Computed properties of CaZrCl6 (Fm-3m)

This crystal was built from CaZrF6 (Fm-3m) by replacing F by Cl.

Structure relaxed by HSE06 in our DFT code. Also run on that structure: G0W0@r2SCAN (VASP). Relaxed separately: r2SCAN (our DFT code).

Computing times, on virtual CPUs of a shared AMD EPYC server
Method | k-points | One run
HSE06 (our DFT code) | 4×4×4 | 45 s on 2 CPUs
HSE06 (VASP) | 2×2×2 | not given
r2SCAN (our DFT code) | 4×4×4 | 26 s on 1 CPU
GLLB-SC (GPAW) | 4×4×4 | not given
DD-r2SCANH (our DFT code) | 2×2×2 | 39 s on 1 CPU
G0W0@r2SCAN (VASP) | 3×3×3 | not given
G0W0+BSE (VASP) | 4×4×4 | not given
One run is the wall time to compute the 8-atom cell from scratch, at fixed geometry with those k-points, plus any analysis of its bands, orbitals and charges, which differs between methods. One run of DD-r2SCANH (our DFT code) leaves out the run for its permittivity. Semilocal runs correct the energies, forces and stresses of HSE06 (VASP) for a coarse k-mesh, and a single run's time leaves them out. The time of a method with +BSE in its name includes its semilocal bands and screening, but not the run whose gap it borrows.

A machine-learned potential finds that this structure, once disturbed, distorts and gains at least 35 meV per atom. The G0W0@r2SCAN gap is rough, as its basis and k-mesh aren't fully converged.

The crystal is cubic (Fm-3m). Its primitive cell in fractional coordinates:
a, b, c = 7.362, 7.362, 7.362 Å; α, β, γ = 60°, 60°, 60°
Cl 0.7364 0.2636 0.2636
Cl 0.2636 0.7364 0.7364
Cl 0.2636 0.7364 0.2636
Cl 0.7364 0.2636 0.7364
Cl 0.2636 0.2636 0.7364
Cl 0.7364 0.7364 0.2636
Ca 0 0 0
Zr 0.5 0.5 0.5

Ca has 6 Cl at 2.74 Å; Zr has 6 Cl at 2.46 Å.

Band gap (eV): HSE06 gives 4.56, G0W0@r2SCAN gives 6.21, r2SCAN gives 3.64
Formation energy (eV/atom): HSE06 gives −2.154, r2SCAN gives −2.284
Volume per atom (Å³): HSE06 gives 35.26, r2SCAN gives 35.10

In HSE06 the gap is direct; the valence edge is mainly Cl p; the conduction edge is mainly Zr d. TASK in the program GPAW has no result, as it didn't converge within the allowed steps. Excitons were added by the Bethe-Salpeter equation (G0W0+BSE, in VASP), on r2SCAN bands moved rigidly to the gap of G0W0@r2SCAN. In tests, such excitons' binding energies lay 10 to 90% above those of published calculations. The ions are held still. In a polar crystal their screening weakens the real binding, at times severalfold if it is well under 1 eV. The equation's k-mesh and limited bands can put its refractive index 5% off, or 10% near the absorption edge. Too narrow a borrowed gap puts the excitons too low by as much, and an index too high. In G0W0+BSE, the lowest direct exciton's binding energy is 1.97 eV, the lowest bright exciton's energy is 5.30 eV and the mean refractive index at 589 nm is 1.70. The binding energy counts from the smallest direct gap, and that exciton is dark or weak.

At 0 K, HSE06 finds it unstable, with imaginary vibration at the zone centre (down to 35i cm⁻¹).